Crystal record: ScNiP (Pnma)

The starting structure is Materials Project mp-10240.

VASP relaxed the atoms and the lattice in PBE, with PBE PAW potentials (P, Sc_sv, Ni_pv), a 520 eV cutoff, Gaussian smearing of 0.1 eV and 4×7×4 k-points along the computed cell's own vectors. The spins are collinear and spin–orbit coupling is left out, so no moment has an orbital part. An atom's moment is the part within a sphere round it, so the atoms' moments needn't add up to the cell's.

Computing times, on virtual CPUs of a shared server
Method | k-points | Work | Runs | Total CPU time
PBE (VASP) | 4×7×4 | 1 cell of 12 atoms, relaxed | 6 | 4.1 h
A total includes any relaxation, mostly from another method's geometry, and further runs for band edges, spin states, other properties or references, whose cells and meshes can differ.

The PBE formation energy is against the pure elements, each relaxed by the same method, and has no fitted corrections. In a test on known compounds, such values lay typically 0.05 eV per atom from measured enthalpies, and over 0.18 in one case of ten. It doesn't show whether the crystal is stable against other compounds.

The crystal is orthorhombic, Pnma (No. 62), with a = 6.335 Å, b = 3.740 Å, c = 7.086 Å. These and the sites are of the conventional cell, and the computed one has 12 atoms.

Element | Site | Position | Spin moment in PBE (μB)
P | 4c | 0.2334, 3/4, 0.1186 | 0.00
Sc | 4c | 0.0209, 1/4, 0.3154 | 0.00
Ni | 4c | 0.1411, 1/4, 0.9390 | 0.00

Property | Method and value
Net spin moment of the 12-atom cell | PBE gives 0.00 μB
Formation energy | PBE gives −1.213 eV/atom
Volume | PBE gives 13.99 Å³ per atom

In PBE the state given has no atom with a moment of 0.1 μB or more, and no gap or one of under 0.1 eV. Its spins started with sizes of 1.5 μB on Ni. The crystal was first relaxed from a start with parallel spins, and two other patterns of signs were then tried at that geometry. Both ended with much the same moments as the first. An order that wasn't tried may lie lower. The relaxation kept the symmetry of the atoms and their starting spins. Any distortions of under 0.02 Å were then averaged out.